Relaxed structures: MgVO3

Films of MgVO3 with (010) faces were cut to different thicknesses. Each has the bulk's composition, and bare surfaces. The in-plane lattice was held at the bulk's, and all atoms relaxed.

The (010) surface of MgVO3 (Cmcm), 5.1 Å film, spin-polarized, relaxed in HSE06:
10
Lattice="5.2172 0 0 0 5.2568 0 0 0 17.714" pbc="T T F"
O 2.675 0 6.542
V 2.675 0 8.119
Mg 0.067 2.628 8.3
O 1.371 1.273 8.857
O 3.98 1.273 8.857
O 1.371 3.983 8.857
O 3.98 3.983 8.857
Mg 2.675 2.628 9.414
V 0.067 0 9.595
O 0.067 0 11.172

The (010) surface of MgVO3 (Cmcm), 5.1 Å film, spin-polarized, relaxed in PBEsol:
10
Lattice="5.218 0 0 0 5.2364 0 0 0 17.714" pbc="T T F"
O 2.676 0 6.528
V 2.676 0 8.122
Mg 0.067 2.618 8.275
O 1.371 1.266 8.857
O 3.98 1.266 8.857
O 1.371 3.971 8.857
O 3.98 3.971 8.857
Mg 2.676 2.618 9.439
V 0.067 0 9.592
O 0.067 0 11.186

The (010) surface of MgVO3 (Cmcm), 5.1 Å film, spin-polarized, relaxed in r2SCAN:
10
Lattice="5.2262 0 0 0 5.2517 0 0 0 17.714" pbc="T T F"
O 2.68 0 6.526
V 2.68 0 8.117
Mg 0.067 2.626 8.288
O 1.373 1.275 8.857
O 3.987 1.275 8.857
O 1.373 3.977 8.857
O 3.987 3.977 8.857
Mg 2.68 2.626 9.426
V 0.067 0 9.597
O 0.067 0 11.188

The (010) surface of MgVO3 (Cmcm), 5.1 Å film, spin-polarized, relaxed in r2SCAN+rVV10:
10
Lattice="5.2138 0 0 0 5.2383 0 0 0 17.714" pbc="T T F"
O 2.674 0 6.524
V 2.674 0 8.115
Mg 0.067 2.619 8.278
O 1.37 1.272 8.857
O 3.977 1.272 8.857
O 1.37 3.966 8.857
O 3.977 3.966 8.857
Mg 2.674 2.619 9.436
V 0.067 0 9.599
O 0.067 0 11.19

The (010) surface of MgVO3 (Cmcm), 10.1 Å film, spin-polarized, relaxed in HSE06:
20
Lattice="5.2172 0 0 0 5.2568 0 0 0 22.7851" pbc="T T F"
O 2.675 0 6.559
V 2.675 0 8.135
Mg 0.067 2.628 8.314
O 1.358 1.259 8.872
O 3.993 1.259 8.872
O 1.358 3.998 8.872
O 3.993 3.998 8.872
V 0.067 0 9.577
Mg 2.675 2.628 9.629
O 0.067 0 11.212
O 2.675 2.628 11.573
Mg 0.067 0 13.156
V 2.675 2.628 13.208
O 1.384 1.369 13.913
O 3.967 1.369 13.913
O 1.384 3.888 13.913
O 3.967 3.888 13.913
Mg 2.675 0 14.471
V 0.067 2.628 14.65
O 0.067 2.628 16.227

The (010) surface of MgVO3 (Cmcm), 10.1 Å film, spin-polarized, relaxed in PBEsol:
20
Lattice="5.218 0 0 0 5.2364 0 0 0 22.7851" pbc="T T F"
O 2.676 0 6.532
V 2.676 0 8.124
Mg 0.067 2.618 8.273
O 1.361 1.252 8.85
O 3.991 1.252 8.85
O 1.361 3.985 8.85
O 3.991 3.985 8.85
V 0.067 0 9.566
Mg 2.676 2.618 9.626
O 0.067 0 11.218
O 2.676 2.618 11.567
Mg 0.067 0 13.159
V 2.676 2.618 13.219
O 1.382 1.366 13.936
O 3.97 1.366 13.936
O 1.382 3.87 13.936
O 3.97 3.87 13.936
Mg 2.676 0 14.512
V 0.067 2.618 14.661
O 0.067 2.618 16.253

The (010) surface of MgVO3 (Cmcm), 10.1 Å film, spin-polarized, relaxed in r2SCAN:
20
Lattice="5.2262 0 0 0 5.2517 0 0 0 22.7851" pbc="T T F"
O 2.68 0 6.537
V 2.68 0 8.127
Mg 0.067 2.626 8.297
O 1.362 1.26 8.863
O 3.998 1.26 8.863
O 1.362 3.991 8.863
O 3.998 3.991 8.863
V 0.067 0 9.578
Mg 2.68 2.626 9.619
O 0.067 0 11.228
O 2.68 2.626 11.558
Mg 0.067 0 13.166
V 2.68 2.626 13.207
O 1.385 1.365 13.922
O 3.975 1.365 13.922
O 1.385 3.886 13.922
O 3.975 3.886 13.922
Mg 2.68 0 14.488
V 0.067 2.626 14.658
O 0.067 2.626 16.248

The (010) surface of MgVO3 (Cmcm), 10.1 Å film, spin-polarized, relaxed in r2SCAN+rVV10:
20
Lattice="5.2138 0 0 0 5.2383 0 0 0 22.7851" pbc="T T F"
O 2.674 0 6.538
V 2.674 0 8.128
Mg 0.067 2.619 8.29
O 1.358 1.258 8.864
O 3.989 1.258 8.864
O 1.358 3.98 8.864
O 3.989 3.98 8.864
V 0.067 0 9.582
Mg 2.674 2.619 9.622
O 0.067 0 11.231
O 2.674 2.619 11.554
Mg 0.067 0 13.163
V 2.674 2.619 13.203
O 1.382 1.361 13.921
O 3.965 1.361 13.921
O 1.382 3.877 13.921
O 3.965 3.877 13.921
Mg 2.674 0 14.495
V 0.067 2.619 14.657
O 0.067 2.619 16.247

The (010) surface of MgVO3 (Cmcm), 15.2 Å film, spin-polarized, relaxed in HSE06:
30
Lattice="5.2172 0 0 0 5.2568 0 0 0 27.8562" pbc="T T F"
O 2.675 0 6.575
V 2.675 0 8.151
Mg 0.067 2.628 8.33
O 1.358 1.259 8.888
O 3.993 1.259 8.888
O 1.358 3.997 8.888
O 3.993 3.997 8.888
V 0.067 0 9.594
Mg 2.675 2.628 9.644
O 0.067 0 11.228
O 2.675 2.628 11.589
Mg 0.067 0 13.172
V 2.675 2.628 13.223
O 1.371 1.383 13.928
O 3.98 1.383 13.928
O 1.371 3.874 13.928
O 3.98 3.874 13.928
V 0.067 2.628 14.633
Mg 2.675 0 14.684
O 0.067 2.628 16.267
O 2.675 0 16.628
Mg 0.067 2.628 18.212
V 2.675 0 18.262
O 1.384 1.259 18.968
O 3.967 1.259 18.968
O 1.384 3.997 18.968
O 3.967 3.997 18.968
Mg 2.675 2.628 19.526
V 0.067 0 19.705
O 0.067 0 21.281

The (010) surface of MgVO3 (Cmcm), 15.2 Å film, spin-polarized, relaxed in PBEsol:
30
Lattice="5.218 0 0 0 5.2364 0 0 0 27.8562" pbc="T T F"
O 2.676 0 6.532
V 2.676 0 8.124
Mg 0.067 2.618 8.273
O 1.361 1.252 8.85
O 3.99 1.252 8.85
O 1.361 3.984 8.85
O 3.99 3.984 8.85
V 0.067 0 9.566
Mg 2.676 2.618 9.627
O 0.067 0 11.217
O 2.676 2.618 11.57
Mg 0.067 0 13.158
V 2.676 2.618 13.219
O 1.371 1.38 13.928
O 3.98 1.38 13.928
O 1.371 3.857 13.928
O 3.98 3.857 13.928
V 0.067 2.618 14.637
Mg 2.676 0 14.699
O 0.067 2.618 16.286
O 2.676 0 16.639
Mg 0.067 2.618 18.229
V 2.676 0 18.291
O 1.381 1.252 19.006
O 3.97 1.252 19.006
O 1.381 3.984 19.006
O 3.97 3.984 19.006
Mg 2.676 2.618 19.583
V 0.067 0 19.732
O 0.067 0 21.324

The (010) surface of MgVO3 (Cmcm), 15.2 Å film, spin-polarized, relaxed in r2SCAN:
30
Lattice="5.2262 0 0 0 5.2517 0 0 0 27.8562" pbc="T T F"
O 2.68 0 6.547
V 2.68 0 8.137
Mg 0.067 2.626 8.307
O 1.362 1.261 8.873
O 3.998 1.261 8.873
O 1.362 3.991 8.873
O 3.998 3.991 8.873
V 0.067 0 9.588
Mg 2.68 2.626 9.629
O 0.067 0 11.237
O 2.68 2.626 11.569
Mg 0.067 0 13.175
V 2.68 2.626 13.217
O 1.373 1.379 13.928
O 3.987 1.379 13.928
O 1.373 3.873 13.928
O 3.987 3.873 13.928
V 0.067 2.626 14.64
Mg 2.68 0 14.681
O 0.067 2.626 16.287
O 2.68 0 16.619
Mg 0.067 2.626 18.227
V 2.68 0 18.268
O 1.385 1.261 18.983
O 3.975 1.261 18.983
O 1.385 3.991 18.983
O 3.975 3.991 18.983
Mg 2.68 2.626 19.549
V 0.067 0 19.719
O 0.067 0 21.309

The (010) surface of MgVO3 (Cmcm), 15.2 Å film, spin-polarized, relaxed in r2SCAN+rVV10:
30
Lattice="5.2138 0 0 0 5.2383 0 0 0 27.8562" pbc="T T F"
O 2.674 0 6.551
V 2.674 0 8.142
Mg 0.067 2.619 8.303
O 1.359 1.258 8.878
O 3.989 1.258 8.878
O 1.359 3.98 8.878
O 3.989 3.98 8.878
V 0.067 0 9.595
Mg 2.674 2.619 9.634
O 0.067 0 11.244
O 2.674 2.619 11.568
Mg 0.067 0 13.176
V 2.674 2.619 13.215
O 1.37 1.375 13.928
O 3.977 1.375 13.928
O 1.37 3.864 13.928
O 3.977 3.864 13.928
V 0.067 2.619 14.641
Mg 2.674 0 14.68
O 0.067 2.619 16.288
O 2.674 0 16.612
Mg 0.067 2.619 18.222
V 2.674 0 18.261
O 1.382 1.258 18.978
O 3.965 1.258 18.978
O 1.382 3.98 18.978
O 3.965 3.98 18.978
Mg 2.674 2.619 19.553
V 0.067 0 19.715
O 0.067 0 21.305

The (010) surface of MgVO3 (Cmcm), 20.3 Å film, spin-polarized, relaxed in HSE06:
40
Lattice="5.2172 0 0 0 5.2568 0 0 0 32.9273" pbc="T T F"
O 2.675 0 6.591
V 2.675 0 8.168
Mg 0.067 2.628 8.346
O 1.358 1.259 8.905
O 3.993 1.259 8.905
O 1.358 3.997 8.905
O 3.993 3.997 8.905
V 0.067 0 9.61
Mg 2.675 2.628 9.661
O 0.067 0 11.244
O 2.675 2.628 11.606
Mg 0.067 0 13.188
V 2.675 2.628 13.239
O 1.371 1.383 13.945
O 3.98 1.383 13.945
O 1.371 3.874 13.945
O 3.98 3.874 13.945
V 0.067 2.628 14.65
Mg 2.675 0 14.7
O 0.067 2.628 16.283
O 2.675 0 16.644
Mg 0.067 2.628 18.228
V 2.675 0 18.278
O 1.371 1.246 18.983
O 3.98 1.246 18.983
O 1.371 4.011 18.983
O 3.98 4.011 18.983
V 0.067 0 19.688
Mg 2.675 2.628 19.739
O 0.067 0 21.321
O 2.675 2.628 21.683
Mg 0.067 0 23.266
V 2.675 2.628 23.317
O 1.384 1.369 24.022
O 3.967 1.369 24.022
O 1.384 3.888 24.022
O 3.967 3.888 24.022
Mg 2.675 0 24.581
V 0.067 2.628 24.76
O 0.067 2.628 26.336

The (010) surface of MgVO3 (Cmcm), 20.3 Å film, spin-polarized, relaxed in PBEsol:
40
Lattice="5.218 0 0 0 5.2364 0 0 0 32.9273" pbc="T T F"
O 2.676 0 6.532
V 2.676 0 8.124
Mg 0.067 2.618 8.273
O 1.361 1.252 8.85
O 3.99 1.252 8.85
O 1.361 3.984 8.85
O 3.99 3.984 8.85
V 0.067 0 9.566
Mg 2.676 2.618 9.627
O 0.067 0 11.217
O 2.676 2.618 11.57
Mg 0.067 0 13.157
V 2.676 2.618 13.219
O 1.372 1.379 13.928
O 3.98 1.379 13.928
O 1.372 3.857 13.928
O 3.98 3.857 13.928
V 0.067 2.618 14.636
Mg 2.676 0 14.699
O 0.067 2.618 16.285
O 2.676 0 16.642
Mg 0.067 2.618 18.228
V 2.676 0 18.291
O 1.371 1.239 18.999
O 3.981 1.239 18.999
O 1.371 3.998 18.999
O 3.981 3.998 18.999
V 0.067 0 19.708
Mg 2.676 2.618 19.77
O 0.067 0 21.358
O 2.676 2.618 21.711
Mg 0.067 0 23.301
V 2.676 2.618 23.362
O 1.381 1.366 24.078
O 3.97 1.366 24.078
O 1.381 3.87 24.078
O 3.97 3.87 24.078
Mg 2.676 0 24.655
V 0.067 2.618 24.803
O 0.067 2.618 26.396

The (010) surface of MgVO3 (Cmcm), 20.3 Å film, spin-polarized, relaxed in r2SCAN:
40
Lattice="5.2262 0 0 0 5.2517 0 0 0 32.9273" pbc="T T F"
O 2.68 0 6.557
V 2.68 0 8.147
Mg 0.067 2.626 8.317
O 1.362 1.261 8.883
O 3.998 1.261 8.883
O 1.362 3.991 8.883
O 3.998 3.991 8.883
V 0.067 0 9.598
Mg 2.68 2.626 9.639
O 0.067 0 11.247
O 2.68 2.626 11.579
Mg 0.067 0 13.185
V 2.68 2.626 13.227
O 1.374 1.379 13.938
O 3.986 1.379 13.938
O 1.374 3.873 13.938
O 3.986 3.873 13.938
V 0.067 2.626 14.65
Mg 2.68 0 14.691
O 0.067 2.626 16.297
O 2.68 0 16.631
Mg 0.067 2.626 18.236
V 2.68 0 18.278
O 1.373 1.247 18.989
O 3.987 1.247 18.989
O 1.373 4.005 18.989
O 3.987 4.005 18.989
V 0.067 0 19.701
Mg 2.68 2.626 19.742
O 0.067 0 21.348
O 2.68 2.626 21.68
Mg 0.067 0 23.288
V 2.68 2.626 23.329
O 1.385 1.365 24.044
O 3.975 1.365 24.044
O 1.385 3.886 24.044
O 3.975 3.886 24.044
Mg 2.68 0 24.61
V 0.067 2.626 24.78
O 0.067 2.626 26.37

The (010) surface of MgVO3 (Cmcm), 20.3 Å film, spin-polarized, relaxed in r2SCAN+rVV10:
40
Lattice="5.2138 0 0 0 5.2383 0 0 0 32.9273" pbc="T T F"
O 2.674 0 6.565
V 2.674 0 8.155
Mg 0.067 2.619 8.317
O 1.358 1.258 8.891
O 3.989 1.258 8.891
O 1.358 3.98 8.891
O 3.989 3.98 8.891
V 0.067 0 9.609
Mg 2.674 2.619 9.648
O 0.067 0 11.258
O 2.674 2.619 11.582
Mg 0.067 0 13.19
V 2.674 2.619 13.229
O 1.37 1.374 13.942
O 3.977 1.374 13.942
O 1.37 3.864 13.942
O 3.977 3.864 13.942
Mg 2.674 0 14.693
V 0.067 2.619 14.654
O 0.067 2.619 16.301
O 2.674 0 16.626
Mg 0.067 2.619 18.235
V 2.674 0 18.273
O 1.37 1.245 18.986
O 3.977 1.245 18.986
O 1.37 3.994 18.986
O 3.977 3.994 18.986
V 0.067 0 19.698
Mg 2.674 2.619 19.738
O 0.067 0 21.346
O 2.674 2.619 21.67
Mg 0.067 0 23.279
V 2.674 2.619 23.319
O 1.382 1.361 24.036
O 3.965 1.361 24.036
O 1.382 3.877 24.036
O 3.965 3.877 24.036
Mg 2.674 0 24.611
V 0.067 2.619 24.772
O 0.067 2.619 26.362
